Computed properties of Cs2NiCl5 (I4mm)

The starting structure is a calculated one from the Open Quantum Materials Database.

How was it computed?
The geometry is from HSE06 (our DFT code, 420 eV cutoff) under symmetry constraints. Values from r2SCAN (our DFT code) and the machine-learned potential PET-OMat-S follow a separate relaxation.

Computing times, on virtual CPUs of a shared AMD EPYC server
Method | k-points | One run
HSE06 (our DFT code) | 5×5×5 | 1.7 min on 6 CPUs
HSE06 (VASP) | 2×2×2 | not given
r2SCAN (our DFT code) | 5×5×5 | 1.8 min on 1 CPU
r2SCAN+rVV10 (our DFT code) | 5×5×5 | 40 s on 2 CPUs
HISS (our DFT code) | 3×3×3 | 70 s on 2 CPUs
PET-OMat-S | n/a | under 1 s on 1 CPU
PBEsol+DMFT (w2dynamics) | 6×6×6 | not given
One run is the wall time to compute the 8-atom cell from scratch, at fixed geometry with those k-points, plus any analysis of its bands, orbitals and charges, which differs between methods. Semilocal runs correct the energies, forces and stresses of HSE06 (VASP) for a coarse k-mesh, and a single run's time leaves them out. DMFT's k-points and times are for primitive cells, which can have fewer atoms, and one run covers its bands and all the iterations of its loop.

Bulk Cs2NiCl5 was computed with parallel spins. At its relaxed geometry under PBEsol, the lower of two antiparallel starts ends within 15 meV per magnetic atom, so the true order is left open. That test may not hold for HSE06, which finds much larger moments.

Where are the atoms?
data_Cs2NiCl5
_symmetry_space_group_name_H-M 'I4mm'
_symmetry_Int_Tables_number 107
_cell_length_a 7.407
_cell_length_b 7.407
_cell_length_c 10.096
_cell_angle_alpha 90
_cell_angle_beta 90
_cell_angle_gamma 90
loop_
_atom_site_label
_atom_site_fract_x
_atom_site_fract_y
_atom_site_fract_z
Cl1 0 0 0.0055
Cl2 0.2907 0.2907 0.2475
Ni1 0 0 0.7766
Cs1 0 0.5 0.0003

What does the calculation predict?
Property | HSE06 | r2SCAN | PET-OMat-S
Band gap (eV) | 1.85 | 0.84 | n/a
Formation energy (eV/atom) | −1.500 | −1.584 | −1.480
Spin moment per atom (μB) | 0.12 | 0.12 | n/a
Volume per atom (Å³) | 34.62 | 33.21 | 34.76
Bulk modulus (GPa) | n/a | n/a | 10

In HSE06 the valence edge is mainly Cl p. Dynamical mean-field theory (PBEsol+DMFT in w2dynamics; U = 8.9 eV and J = 0.93 eV on Ni d; a static U of 4 eV on Cl p) describes the paramagnet at 600 K. Such results depend on U and J, and a gap is typically 0.6 eV off. The paramagnet is an insulator, whose states are 60% Ni d just below the gap and 32% just above. It has a gap of about 0.5 eV and unscreened d moments of up to 1.0 μB.

What is known of its stability?
At 0 K, PBEsol in our DFT code finds no imaginary vibration at the zone centre.